Relaxed structures from a DFT study of Cr on Hf's site in HfZrO4 (Cmmm)

They can include metastable forms and reference structures, such as a clean host or a free molecule. Learned potentials proposed many of the starting structures, and made any amorphous part.

A periodic cell (CrHf11O48Zr12, charge +2), relaxed in r2SCAN:
72
Lattice="6.855 -6.8707 0 -6.855 -6.8707 0 0 0 -9.7154" pbc="T T T"
Hf -0.047 -6.861 -9.695
O -0.018 -12.512 -8.33
O -0.02 -1.245 -8.304
Zr 0.012 -10.301 -8.125
O -3.414 -8.991 -8.094
O 3.438 -8.968 -8.115
O 0.007 -8.199 -8.1
Zr -3.508 -6.872 -8.136
O 0.007 -5.54 -8.096
O -3.413 -4.752 -8.094
O 3.438 -4.775 -8.115
Zr 0.012 -3.421 -8.123
Zr 3.32 -6.871 -8.048
Hf -0.01 -0.012 -6.622
O -1.322 -10.372 -6.501
O 1.346 -10.362 -6.497
Hf -3.413 -10.307 -6.486
O -4.82 -6.868 -6.492
O -2.106 -6.871 -6.479
Hf -0.059 -6.869 -6.48
O 2.07 -6.871 -6.458
O 4.776 -6.868 -6.525
Hf -3.411 -3.437 -6.486
O -1.323 -3.376 -6.496
O 1.347 -3.384 -6.493
O -0.026 -12.452 -4.889
Zr 0.012 -10.307 -4.871
O -3.395 -8.988 -4.86
O 3.418 -8.974 -4.862
O -0.019 -8.206 -4.863
Zr -3.427 -6.871 -4.868
Zr 3.471 -6.871 -4.868
O -0.019 -5.538 -4.862
O -3.396 -4.754 -4.858
O 3.419 -4.768 -4.86
Zr 0.012 -3.44 -4.87
O -0.026 -1.292 -4.895
Hf 6.842 -6.873 -3.382
Hf -0.063 -6.872 -3.271
O 2.07 -6.871 -3.268
O -1.317 -10.385 -3.221
O 1.346 -10.367 -3.227
Hf -3.412 -10.305 -3.24
O -4.838 -6.873 -3.224
O -2.106 -6.871 -3.247
O 4.793 -6.873 -3.194
Hf -3.411 -3.434 -3.24
O -1.317 -3.35 -3.221
O 1.346 -3.37 -3.227
Zr 3.311 -6.871 -1.677
Zr 0.014 -10.212 -1.613
O -3.408 -8.989 -1.634
O 3.434 -8.964 -1.611
O 0.01 -8.18 -1.628
Zr -3.505 -6.871 -1.588
O 0.009 -5.553 -1.632
O -3.408 -4.753 -1.636
O 3.437 -4.778 -1.613
Zr 0.014 -3.517 -1.61
O -0.02 -12.507 -1.307
O -0.018 -1.224 -1.291
Cr 6.638 -6.851 -0.097
Hf -3.415 -10.294 -0.006
O -1.332 -10.284 -0.014
O 1.355 -10.302 -0.014
O -4.811 -6.867 -0.007
O -2.096 -6.87 -0.007
O 2.085 -6.87 -0.007
O 4.917 -6.865 -0.001
Hf -3.414 -3.45 -0.006
O -1.333 -3.459 -0.014
O 1.356 -3.445 -0.013

A periodic cell (CrHf11O48Zr12, atomic moments summing to 1.8 μB), relaxed in r2SCAN:
72
Lattice="6.855 -6.8707 0 -6.855 -6.8707 0 0 0 -9.7154" pbc="T T T"
Hf -3.426 -10.301 -9.708
O -1.35 -10.284 -9.707
O 1.352 -10.285 -9.708
Hf 3.429 -10.301 -9.707
O -4.899 -6.871 -9.708
O -2.118 -6.865 -9.707
Hf 0.001 -6.861 -9.707
O 2.119 -6.865 -9.708
O 4.902 -6.87 -9.708
O -1.349 -3.445 -9.709
O 1.351 -3.446 -9.709
O 0.001 -12.44 -8.161
O 0.001 -1.262 -8.218
Zr 0.002 -10.335 -8.101
O -3.443 -8.975 -8.092
O 3.445 -8.975 -8.092
O 0.001 -8.191 -8.095
Zr -3.475 -6.863 -8.096
Zr 3.472 -6.863 -8.094
O 0.002 -5.533 -8.091
O -3.44 -4.753 -8.087
O 3.441 -4.754 -8.087
Zr 0.001 -3.4 -8.106
Hf 0 -13.722 -6.518
Hf -3.424 -10.296 -6.471
O -1.345 -10.317 -6.472
O 1.347 -10.316 -6.472
Hf 3.426 -10.295 -6.472
O -4.783 -6.875 -6.461
O -2.094 -6.868 -6.488
Hf 0 -6.872 -6.479
O 2.095 -6.868 -6.487
O 4.784 -6.874 -6.461
O -1.343 -3.397 -6.481
O 1.345 -3.397 -6.481
O 0.001 -12.422 -4.853
Zr 0.001 -10.319 -4.852
Zr -3.409 -6.866 -4.851
O 0.001 -5.542 -4.852
O -3.409 -4.754 -4.856
O 3.411 -4.754 -4.855
Zr 0 -3.415 -4.855
O -3.411 -8.98 -4.844
O 3.413 -8.981 -4.844
O 0 -8.191 -4.847
Zr 3.411 -6.868 -4.85
O 0.001 -1.311 -4.843
O -1.34 -10.339 -3.218
O 1.343 -10.339 -3.218
O -4.783 -6.855 -3.239
O -2.093 -6.865 -3.212
Hf 0 -6.86 -3.223
O 2.095 -6.866 -3.212
O 4.785 -6.854 -3.238
Hf -3.425 -3.439 -3.23
O -1.344 -3.416 -3.229
O 1.346 -3.416 -3.229
Hf 3.428 -3.439 -3.23
Hf 0.001 -0.012 -3.2
Zr 0.001 -10.319 -1.594
O -3.441 -8.98 -1.615
O 3.444 -8.98 -1.614
O 0 -8.196 -1.606
Zr -3.473 -6.87 -1.606
Zr 3.475 -6.871 -1.607
O 0 -5.539 -1.608
O -3.444 -4.758 -1.607
O 3.445 -4.759 -1.607
Zr 0 -3.391 -1.603
O 0.001 -12.473 -1.472
O 0.001 -1.287 -1.539
Cr -0.001 -13.724 -0.003

A periodic cell (CrHf11O48Zr12, charge -2, atomic moments summing to 3.5 μB), relaxed in r2SCAN:
72
Lattice="6.855 -6.8707 0 -6.855 -6.8707 0 0 0 -9.7154" pbc="T T T"
O -4.739 -6.872 -9.714
O 0 -12.408 -8.089
Zr 0 -10.358 -8.101
O -3.428 -8.992 -8.093
O 3.431 -8.992 -8.093
O 0 -8.201 -8.095
Zr -3.471 -6.872 -8.129
Zr 3.479 -6.872 -8.129
O 0 -5.542 -8.095
O -3.427 -4.752 -8.093
O 3.431 -4.752 -8.093
Zr 0 -3.385 -8.101
O 0 -1.335 -8.09
O -1.35 -10.303 -6.474
O 1.352 -10.303 -6.474
Hf -6.852 -6.871 -6.526
O -4.771 -6.872 -6.466
O -2.076 -6.873 -6.471
Hf 0.001 -6.872 -6.489
O 2.078 -6.872 -6.472
O 4.774 -6.872 -6.464
Hf -3.427 -3.437 -6.478
O -1.35 -3.44 -6.474
O 1.352 -3.441 -6.474
Hf 3.428 -3.436 -6.478
O 0.001 -12.413 -4.858
Zr 0.001 -10.325 -4.858
O -3.429 -8.989 -4.858
O 3.431 -8.989 -4.858
O 0.001 -8.202 -4.858
Zr -3.404 -6.872 -4.857
Zr 3.405 -6.872 -4.859
O 0.001 -5.543 -4.858
O -3.429 -4.756 -4.858
O 3.431 -4.756 -4.858
Zr 0.001 -3.419 -4.858
O 0.001 -1.33 -4.858
O -4.772 -6.872 -3.252
O 4.773 -6.872 -3.25
O -1.351 -10.303 -3.242
O 1.352 -10.304 -3.242
O -2.076 -6.872 -3.244
Hf 0 -6.872 -3.227
O 2.077 -6.872 -3.245
Hf -3.426 -3.437 -3.239
O -1.351 -3.442 -3.242
O 1.353 -3.441 -3.243
Hf 3.429 -3.437 -3.238
Hf -0.001 -0.001 -3.189
O 0.001 -12.408 -1.626
Zr 0.002 -10.358 -1.615
O -3.43 -8.992 -1.623
O 3.429 -8.992 -1.623
O 0.001 -8.202 -1.621
Zr -3.477 -6.872 -1.587
Zr 3.473 -6.872 -1.587
O 0.002 -5.543 -1.621
O -3.43 -4.752 -1.623
O 3.429 -4.752 -1.623
Zr 0.002 -3.386 -1.615
O 0.002 -1.337 -1.628
O -1.352 -10.298 -0.001
O 1.354 -10.299 0.001
O -2.066 -6.872 -0.001
Hf 0.001 -6.872 0
O 2.068 -6.872 0
O 4.741 -6.872 -0.002
Hf -3.427 -3.437 -0.001
O -1.352 -3.445 -0.001
O 1.353 -3.445 0.001
Hf 3.428 -3.437 -0.001
Cr 0 -0.001 0

A periodic cell (CrHf11O48Zr12, charge -4), relaxed in r2SCAN:
72
Lattice="6.855 -6.8707 0 -6.855 -6.8707 0 0 0 -9.7154" pbc="T T T"
Hf -3.421 -10.308 -9.713
O 1.368 -10.229 -9.709
O -4.855 -6.863 -9.703
O -2.112 -6.865 -9.713
O 2.087 -6.865 -9.68
O 1.368 -3.504 -9.708
Hf -3.418 -3.425 -9.713
Cr 6.749 -6.859 -9.377
Zr 3.693 -6.865 -8.158
O 0.031 -12.235 -8.078
Zr 0.004 -10.27 -8.078
O -3.452 -8.994 -8.085
O 3.515 -8.984 -8.087
O -0.019 -8.159 -8.092
Zr -3.528 -6.866 -8.118
O -0.018 -5.572 -8.091
O -3.453 -4.738 -8.082
O 3.514 -4.747 -8.085
Zr 0.004 -3.459 -8.073
O 0.024 -1.494 -8.105
Hf 6.826 -6.87 -6.688
Hf -3.42 -10.305 -6.468
Hf 3.434 -10.295 -6.468
O 1.369 -10.233 -6.452
O -4.786 -6.871 -6.452
O -2.09 -6.865 -6.477
Hf 0.027 -6.866 -6.474
O 2.099 -6.866 -6.516
O 1.368 -3.494 -6.45
O -1.353 -10.243 -6.44
O 4.8 -6.869 -6.356
O -1.353 -3.486 -6.438
O 0.011 -12.392 -4.861
O -3.444 -8.984 -4.854
Zr -3.418 -6.867 -4.856
Zr 3.36 -6.866 -4.862
O -3.446 -4.749 -4.856
O 0.01 -1.341 -4.859
Zr 0.009 -10.363 -4.841
O 3.436 -8.988 -4.845
O -0.002 -8.188 -4.849
O -0.002 -5.544 -4.849
O 3.436 -4.744 -4.846
Zr 0.009 -3.37 -4.836
O -4.784 -6.865 -3.252
O 4.752 -6.864 -3.264
Hf -3.421 -10.299 -3.229
O -1.352 -10.266 -3.234
O 1.361 -10.275 -3.235
O -2.112 -6.866 -3.218
Hf -0.023 -6.868 -3.224
O 2.052 -6.867 -3.237
Hf 6.812 -6.866 -3.186
O -1.353 -3.469 -3.232
O 1.361 -3.459 -3.234
Hf -3.42 -3.433 -3.229
O 0.012 -12.366 -1.679
O 0.01 -1.367 -1.684
Zr 0.012 -10.387 -1.594
O -3.461 -8.983 -1.611
O 3.433 -9.006 -1.625
O -0.005 -8.189 -1.616
Zr -3.55 -6.867 -1.556
Zr 3.445 -6.867 -1.555
O -0.004 -5.543 -1.618
O -3.462 -4.75 -1.612
O 3.433 -4.726 -1.625
Zr 0.013 -3.345 -1.59
O 4.894 -6.864 -0.167
O -1.353 -10.244 -0.003
Hf 0.013 -6.864 -0.011
O -1.353 -3.491 -0.004

A periodic cell (CrHf11O48Zr12, charge -4, atomic moments summing to 3.5 μB), relaxed in r2SCAN:
72
Lattice="6.855 -6.8707 0 -6.855 -6.8707 0 0 0 -9.7154" pbc="T T T"
O 1.411 -10.267 -9.686
O -4.8 -6.859 -9.711
O 2.075 -6.884 -9.714
Hf 3.426 -3.438 -9.713
Zr -0.022 -10.346 -8.116
O -3.474 -8.99 -8.093
O 3.483 -8.991 -8.093
O -0.012 -8.182 -8.096
Zr -3.494 -6.871 -8.134
Zr 3.505 -6.877 -8.133
O 0.003 -5.555 -8.096
O -3.417 -4.758 -8.096
O 3.43 -4.759 -8.095
Zr -0.004 -3.393 -8.093
O -0.015 -12.348 -7.95
O 0.006 -1.404 -7.946
Hf 0.002 -13.735 -6.507
Hf -3.423 -10.309 -6.478
O 1.391 -10.255 -6.46
Hf 3.415 -10.311 -6.477
O -4.768 -6.863 -6.452
O -2.075 -6.882 -6.478
Hf 0 -6.876 -6.49
O 2.076 -6.883 -6.48
O -1.356 -3.496 -6.465
O 1.355 -3.499 -6.46
O -1.399 -10.248 -6.435
O 4.773 -6.868 -6.444
O 0.003 -12.407 -4.858
Zr 0.002 -10.319 -4.857
O -3.477 -8.987 -4.857
O 3.477 -8.987 -4.859
O 0.003 -8.183 -4.858
Zr -3.396 -6.876 -4.856
Zr 3.397 -6.875 -4.86
O -0.002 -5.556 -4.858
O -3.428 -4.763 -4.858
O 3.43 -4.763 -4.858
Zr 0 -3.425 -4.859
O 0.001 -1.35 -4.858
O -1.39 -10.253 -3.264
O 1.403 -10.246 -3.28
O -4.771 -6.868 -3.272
O 4.77 -6.864 -3.265
O -1.352 -3.495 -3.254
O 1.357 -3.496 -3.252
Hf -0.002 -13.735 -3.21
Hf -3.415 -10.311 -3.238
O -2.075 -6.885 -3.236
Hf 0.002 -6.875 -3.226
O 2.077 -6.881 -3.239
Hf -3.43 -3.438 -3.239
O 0.014 -12.345 -1.769
O 0 -1.401 -1.766
Zr 0.022 -10.345 -1.602
O -3.481 -8.991 -1.623
O 3.474 -8.99 -1.622
O 0.011 -8.182 -1.62
Zr -3.503 -6.877 -1.585
Zr 3.496 -6.872 -1.581
O -0.001 -5.555 -1.62
O -3.427 -4.76 -1.621
O 3.42 -4.758 -1.62
Zr 0.005 -3.391 -1.623
Cr 0.001 -13.723 0
O -1.411 -10.265 -0.025
O -2.075 -6.884 -0.002
Hf 0.001 -6.872 0
O 4.804 -6.86 -0.005
O -1.343 -3.451 -0.001
O 1.345 -3.451 -0.001
Hf -3.425 -3.438 -0.003

A periodic cell (CrHf11O48Zr12, charge -3, atomic moments summing to 4.3 μB), relaxed in r2SCAN:
72
Lattice="6.855 -6.8707 0 -6.855 -6.8707 0 0 0 -9.7154" pbc="T T T"
O 1.356 -3.458 -9.714
Hf 3.428 -3.437 -9.714
Zr -0.001 -10.348 -8.095
O -3.446 -8.991 -8.095
O 3.449 -8.993 -8.095
O -0.001 -8.188 -8.094
Zr -3.494 -6.872 -8.134
Zr 3.5 -6.872 -8.132
O -0.002 -5.555 -8.094
O -3.446 -4.751 -8.096
O 3.448 -4.752 -8.094
Zr -0.002 -3.396 -8.095
O 0.004 -12.348 -7.972
O 0.003 -1.397 -7.972
O -1.362 -10.26 -6.462
O 1.362 -10.253 -6.463
Hf -6.852 -6.872 -6.512
O -4.769 -6.872 -6.454
O -2.079 -6.872 -6.48
Hf 0.001 -6.872 -6.49
O 2.079 -6.872 -6.481
O -1.362 -3.485 -6.461
O 1.362 -3.491 -6.463
Hf -3.428 -3.439 -6.476
Hf 3.428 -3.434 -6.477
O 4.773 -6.872 -6.45
O 0.001 -12.4 -4.858
Zr 0.001 -10.322 -4.858
O -3.448 -8.987 -4.858
O 3.449 -8.988 -4.858
O 0.001 -8.193 -4.858
Zr -3.394 -6.872 -4.856
Zr 3.396 -6.872 -4.859
O 0 -5.551 -4.858
O -3.447 -4.756 -4.857
O 3.449 -4.757 -4.859
Zr 0.001 -3.422 -4.858
O 0.001 -1.344 -4.858
O -1.361 -10.253 -3.254
O 1.364 -10.26 -3.254
O -4.771 -6.872 -3.266
O 4.771 -6.872 -3.262
O -1.361 -3.491 -3.253
O 1.364 -3.485 -3.256
O -2.077 -6.873 -3.236
Hf 0.001 -6.872 -3.226
O 2.08 -6.872 -3.236
Hf -3.426 -3.434 -3.239
Hf 3.43 -3.439 -3.241
Hf -0.001 -0.001 -3.203
O -0.003 -12.347 -1.744
O 0 -1.397 -1.744
Zr 0.003 -10.348 -1.621
O -3.447 -8.993 -1.621
O 3.447 -8.991 -1.621
O 0.002 -8.188 -1.622
Zr -3.498 -6.872 -1.585
Zr 3.495 -6.872 -1.582
O 0.004 -5.556 -1.623
O -3.447 -4.753 -1.621
O 3.447 -4.751 -1.621
Zr 0.003 -3.396 -1.621
O -1.354 -10.286 -0.001
O 1.356 -10.286 0.001
O -4.792 -6.872 0
O -2.076 -6.871 -0.001
Hf 0.001 -6.872 0
O 2.078 -6.871 0
O 4.794 -6.872 -0.001
O -1.354 -3.458 -0.002
Hf -3.427 -3.437 -0.002
Cr 0.001 -0.001 -0.001

A periodic cell (CrHf11O48Zr12, charge -1, atomic moments summing to 2.7 μB), relaxed in r2SCAN:
72
Lattice="6.855 -6.8707 0 -6.855 -6.8707 0 0 0 -9.7154" pbc="T T T"
Cr 0 -13.735 -9.712
Hf -3.427 -10.301 -9.709
O -1.351 -10.289 -9.708
O 1.353 -10.289 -9.708
Hf 3.428 -10.301 -9.709
O -4.829 -6.865 -9.708
O -2.105 -6.866 -9.708
Hf 0.001 -6.865 -9.708
O 2.107 -6.866 -9.708
O 4.831 -6.866 -9.709
O -1.351 -3.443 -9.709
O 1.352 -3.443 -9.708
O 0.001 -12.429 -8.133
Zr 0.001 -10.349 -8.1
O -3.434 -8.982 -8.087
O 3.436 -8.981 -8.087
O 0.001 -8.195 -8.092
Zr -3.487 -6.865 -8.11
Zr 3.488 -6.865 -8.109
O 0.001 -5.536 -8.092
O -3.434 -4.749 -8.086
O 3.436 -4.75 -8.086
Zr 0 -3.38 -8.099
O 0 -1.3 -8.139
Hf 0.001 -13.737 -6.521
Hf -3.426 -10.3 -6.471
O -1.346 -10.313 -6.471
O 1.349 -10.312 -6.472
Hf 3.428 -10.3 -6.472
O -4.776 -6.869 -6.458
O -2.088 -6.866 -6.483
Hf 0 -6.866 -6.484
O 2.09 -6.866 -6.484
O 4.777 -6.868 -6.458
O -1.346 -3.416 -6.471
O 1.348 -3.416 -6.471
O 0.001 -12.415 -4.853
Zr 0.001 -10.319 -4.851
Zr -3.398 -6.866 -4.851
Zr 3.4 -6.866 -4.85
O -3.418 -4.752 -4.853
O 3.419 -4.752 -4.852
Zr 0.001 -3.413 -4.851
O -3.417 -8.98 -4.849
O 3.419 -8.98 -4.849
O 0.001 -8.192 -4.85
O 0.001 -5.541 -4.85
O 0.001 -1.317 -4.846
Hf 0.001 -13.736 -3.184
Hf -3.427 -10.303 -3.229
O -1.346 -10.317 -3.229
O 1.348 -10.317 -3.229
Hf 3.429 -10.303 -3.23
O -4.776 -6.862 -3.243
O -2.088 -6.865 -3.217
Hf 0.001 -6.866 -3.216
O 2.089 -6.865 -3.218
O 4.777 -6.862 -3.243
O -1.347 -3.42 -3.23
O 1.349 -3.42 -3.23
O 0.001 -12.434 -1.556
Zr 0.001 -10.352 -1.602
O -3.435 -8.982 -1.615
O 3.436 -8.982 -1.616
O 0.001 -8.197 -1.608
Zr -3.487 -6.866 -1.592
Zr 3.488 -6.867 -1.592
O 0.001 -5.537 -1.608
O -3.434 -4.75 -1.614
O 3.435 -4.75 -1.614
Zr 0.001 -3.382 -1.602
O 0.001 -1.302 -1.568

A periodic cell (CrHf11O48Zr12, charge +1, atomic moments summing to 1 μB), relaxed in r2SCAN:
72
Lattice="6.855 -6.8707 0 -6.855 -6.8707 0 0 0 -9.7154" pbc="T T T"
O 0 -12.498 -8.3
O -0.009 -1.269 -8.245
Zr 0.013 -10.309 -8.127
O -3.426 -8.995 -8.099
O 3.446 -8.973 -8.119
O 0.007 -8.202 -8.11
Zr -3.518 -6.878 -8.14
Zr 3.327 -6.878 -8.052
O 0.006 -5.545 -8.104
O -3.426 -4.758 -8.101
O 3.445 -4.78 -8.121
Zr 0.011 -3.403 -8.123
O -1.329 -10.364 -6.507
O 1.35 -10.353 -6.5
Hf -3.416 -10.314 -6.491
O -4.808 -6.868 -6.485
O -2.108 -6.876 -6.498
Hf -0.057 -6.877 -6.488
O 2.073 -6.877 -6.467
O 4.771 -6.865 -6.522
Hf -3.414 -3.443 -6.491
O -1.331 -3.398 -6.499
O 1.351 -3.405 -6.494
Hf -0.006 -0.022 -6.544
O -0.023 -12.446 -4.866
Zr 0.008 -10.338 -4.872
O -3.398 -8.994 -4.87
O 3.421 -8.98 -4.871
O -0.021 -8.206 -4.869
Zr -3.42 -6.877 -4.871
Zr 3.479 -6.877 -4.87
O -0.02 -5.547 -4.869
O -3.4 -4.758 -4.867
O 3.422 -4.772 -4.867
Zr 0.008 -3.433 -4.872
O -0.023 -1.306 -4.879
O -4.81 -6.875 -3.252
Hf -0.059 -6.875 -3.258
O 2.071 -6.876 -3.271
O -1.328 -10.361 -3.234
O 1.349 -10.351 -3.238
Hf -3.416 -10.312 -3.248
O -2.108 -6.876 -3.242
O 4.774 -6.877 -3.213
Hf -3.415 -3.44 -3.248
O -1.329 -3.386 -3.236
O 1.35 -3.398 -3.241
Hf -0.005 -0.013 -3.242
Zr 3.323 -6.878 -1.689
Zr 0.01 -10.283 -1.614
O -3.425 -8.995 -1.639
O 3.444 -8.972 -1.618
O 0.006 -8.195 -1.628
Zr -3.516 -6.877 -1.598
O 0.007 -5.541 -1.633
O -3.424 -4.758 -1.64
O 3.447 -4.782 -1.619
Zr 0.012 -3.429 -1.614
O -0.004 -1.245 -1.464
O -0.016 -12.5 -1.447
Hf -3.419 -10.301 -0.012
O -1.339 -10.29 -0.012
O 1.36 -10.293 -0.015
O -4.834 -6.876 -0.012
O -2.11 -6.873 -0.012
O 2.096 -6.873 -0.013
O 4.938 -6.878 -0.006
Hf -0.047 -6.848 -0.004
Cr 6.66 -6.842 -0.041
Hf -3.415 -3.455 -0.012
O -1.337 -3.459 -0.014
O 1.357 -3.455 -0.014

A periodic cell (CrHf11O48Zr12, charge +2), relaxed in r2SCAN:
72
Lattice="6.855 -6.8707 0 -6.855 -6.8707 0 0 0 -9.7154" pbc="T T T"
Hf -0.033 -6.787 -9.709
O 0.028 -12.58 -8.435
O -0.012 -1.323 -8.17
Zr 0.021 -10.225 -8.135
O -3.41 -8.995 -8.1
O 3.459 -8.974 -8.121
O 0.015 -8.188 -8.123
Zr -3.509 -6.88 -8.142
Zr 3.358 -6.876 -8.058
O 0.013 -5.549 -8.089
O -3.413 -4.762 -8.107
O 3.456 -4.779 -8.127
Zr 0.021 -3.38 -8.119
Hf 0 -0.082 -6.59
O -1.305 -10.394 -6.522
O 1.354 -10.377 -6.519
Hf -3.407 -10.324 -6.492
O -2.102 -6.873 -6.497
Hf -0.046 -6.863 -6.484
O 2.086 -6.877 -6.48
O -4.807 -6.842 -6.496
O 4.792 -6.832 -6.522
Hf -3.397 -3.452 -6.493
O -1.321 -3.424 -6.48
O 1.367 -3.424 -6.483
O -0.007 -12.46 -4.852
Zr 0.023 -10.341 -4.881
O -3.384 -8.99 -4.877
O 3.427 -8.976 -4.88
O -0.006 -8.213 -4.875
Zr -3.417 -6.873 -4.877
Zr 3.474 -6.87 -4.875
O -0.004 -5.553 -4.862
O -3.396 -4.756 -4.854
O 3.43 -4.768 -4.855
Zr 0.024 -3.468 -4.876
O -0.008 -1.315 -4.917
Hf 0.001 -0.044 -3.363
O -2.095 -6.877 -3.253
Hf -0.046 -6.883 -3.28
O 2.082 -6.876 -3.271
O -1.309 -10.352 -3.232
Hf -3.403 -10.298 -3.247
O 1.356 -10.337 -3.232
O -4.82 -6.894 -3.234
O 4.803 -6.895 -3.211
Hf -3.401 -3.427 -3.247
O 1.356 -3.357 -3.229
O -1.306 -3.34 -3.226
Zr 3.337 -6.874 -1.686
O 0.017 -5.533 -1.653
Zr 0.02 -10.165 -1.629
O -3.394 -8.988 -1.632
O 3.444 -8.966 -1.61
O 0.018 -8.155 -1.617
Zr -3.484 -6.873 -1.607
O -3.405 -4.757 -1.649
O 3.459 -4.781 -1.627
Zr 0.026 -3.476 -1.604
O -0.008 -12.48 -1.424
O 0.012 -1.196 -1.324
Cr 6.701 -6.729 -0.16
Hf -3.409 -10.306 -0.014
O -1.319 -10.301 -0.021
O 1.361 -10.312 -0.023
O -4.845 -6.86 -0.031
O -2.097 -6.861 -0.012
O 2.105 -6.862 -0.012
O 4.971 -6.836 -0.029
Hf -3.401 -3.457 -0.015
O -1.324 -3.468 -0.02
O 1.369 -3.46 -0.016

A periodic cell (CrHf11O48Zr12, charge +2), relaxed in r2SCAN:
72
Lattice="6.855 -6.8707 0 -6.855 -6.8707 0 0 0 -9.7154" pbc="T T T"
Cr -0.001 -13.682 -9.701
O 4.907 -6.863 -9.712
O 0.002 -12.521 -8.364
O 0.002 -1.239 -8.332
Zr 0.002 -10.217 -8.108
O -3.421 -8.984 -8.102
O 3.423 -8.984 -8.102
O 0.001 -8.18 -8.111
Zr -3.441 -6.875 -8.1
Zr 3.443 -6.875 -8.101
O 0.001 -5.536 -8.082
O -3.429 -4.767 -8.095
O 3.43 -4.767 -8.095
Zr 0.002 -3.443 -8.112
O -1.331 -10.371 -6.497
O 1.333 -10.372 -6.497
O -4.807 -6.874 -6.498
O -2.092 -6.876 -6.486
Hf 0.001 -6.878 -6.465
O 2.093 -6.876 -6.484
O 4.808 -6.874 -6.499
Hf -3.426 -3.437 -6.481
O -1.335 -3.369 -6.488
O 1.337 -3.37 -6.488
Hf 3.429 -3.436 -6.481
Hf 0.002 -0.044 -6.464
O 0.001 -12.474 -4.856
Zr 0.001 -10.341 -4.858
O -3.397 -8.982 -4.858
O 3.399 -8.982 -4.859
O 0.001 -8.213 -4.858
Zr -3.421 -6.872 -4.858
Zr 3.423 -6.872 -4.86
O 0.001 -5.55 -4.859
O -3.402 -4.762 -4.859
O 3.404 -4.763 -4.859
Zr 0.001 -3.461 -4.858
O 0.001 -1.307 -4.855
O -1.331 -10.373 -3.219
O 1.333 -10.372 -3.219
O -4.806 -6.872 -3.221
O -2.092 -6.875 -3.232
Hf 0 -6.874 -3.248
O 2.094 -6.875 -3.231
O 4.806 -6.872 -3.22
Hf -3.426 -3.437 -3.236
O -1.335 -3.373 -3.231
O 1.338 -3.372 -3.231
Hf 3.428 -3.438 -3.236
Hf 0 -0.058 -3.227
Zr 0.001 -10.226 -1.607
O -3.422 -8.984 -1.615
O 3.425 -8.984 -1.615
O 0.001 -8.184 -1.606
Zr -3.445 -6.874 -1.617
Zr 3.442 -6.875 -1.62
O 0.001 -5.535 -1.635
O -3.429 -4.766 -1.622
O 3.431 -4.767 -1.621
Zr 0 -3.425 -1.605
O 0 -1.249 -1.409
O 0 -12.53 -1.341
O -1.338 -10.316 0
O 1.34 -10.315 0.001
O -4.904 -6.863 -0.001
O -2.102 -6.862 -0.001
O 2.104 -6.862 -0.002
Hf 0 -6.806 -0.004
O -1.344 -3.454 0.001
O 1.346 -3.454 0.001
Hf -3.424 -3.446 -0.001
Hf 3.426 -3.446 -0.001

A periodic cell (CrHf11O48Zr12, charge +1, atomic moments summing to 1 μB), relaxed in r2SCAN:
72
Lattice="6.855 -6.8707 0 -6.855 -6.8707 0 0 0 -9.7154" pbc="T T T"
Cr -0.004 -13.716 -9.704
O 0.002 -12.487 -8.254
O 0.002 -1.262 -8.22
Zr 0.002 -10.3 -8.115
O -3.449 -8.979 -8.1
O 3.452 -8.979 -8.101
O 0.001 -8.194 -8.104
Zr -3.449 -6.875 -8.088
Zr 3.444 -6.875 -8.084
O 0.001 -5.543 -8.098
O -3.45 -4.768 -8.104
O 3.452 -4.769 -8.104
Zr 0.002 -3.412 -8.113
O -1.339 -10.344 -6.492
O 1.342 -10.343 -6.491
O -4.789 -6.869 -6.48
O -2.1 -6.873 -6.499
Hf -0.002 -6.871 -6.483
O 2.1 -6.873 -6.498
O 4.79 -6.869 -6.481
Hf -3.425 -3.439 -6.481
O -1.342 -3.405 -6.487
O 1.344 -3.406 -6.487
Hf 3.429 -3.44 -6.481
Hf 0.001 -0.013 -6.495
O 0 -12.437 -4.856
Zr 0.001 -10.328 -4.857
O -3.405 -8.986 -4.858
O 3.408 -8.985 -4.858
O 0 -8.196 -4.859
Zr -3.429 -6.873 -4.858
Zr 3.433 -6.873 -4.858
O 0 -5.551 -4.859
O -3.407 -4.762 -4.859
O 3.409 -4.762 -4.859
Zr 0.001 -3.43 -4.858
O 0 -1.31 -4.855
O -1.339 -10.344 -3.226
O 1.342 -10.343 -3.226
O -4.789 -6.868 -3.237
O -2.099 -6.873 -3.219
Hf -0.001 -6.872 -3.233
O 2.1 -6.873 -3.22
O 4.789 -6.868 -3.236
Hf -3.426 -3.44 -3.236
O -1.342 -3.408 -3.23
O 1.345 -3.408 -3.231
Hf 3.428 -3.44 -3.236
Hf 0.001 -0.01 -3.2
Zr 0.001 -10.308 -1.601
O -3.449 -8.98 -1.617
O 3.451 -8.979 -1.617
O 0.001 -8.194 -1.614
Zr -3.45 -6.875 -1.63
Zr 3.445 -6.875 -1.633
O 0.001 -5.543 -1.619
O -3.449 -4.769 -1.613
O 3.452 -4.77 -1.613
Zr 0.001 -3.405 -1.604
O 0.001 -12.482 -1.463
O 0.002 -1.268 -1.499
O -1.348 -10.284 0
O 1.352 -10.284 0
O -4.976 -6.879 -0.003
O -2.125 -6.872 -0.001
Hf -0.001 -6.854 -0.003
O 2.126 -6.871 0
O 4.982 -6.879 -0.002
O -1.348 -3.455 0
O 1.351 -3.456 0
Hf -3.425 -3.439 -0.001
Hf 3.428 -3.438 -0.001
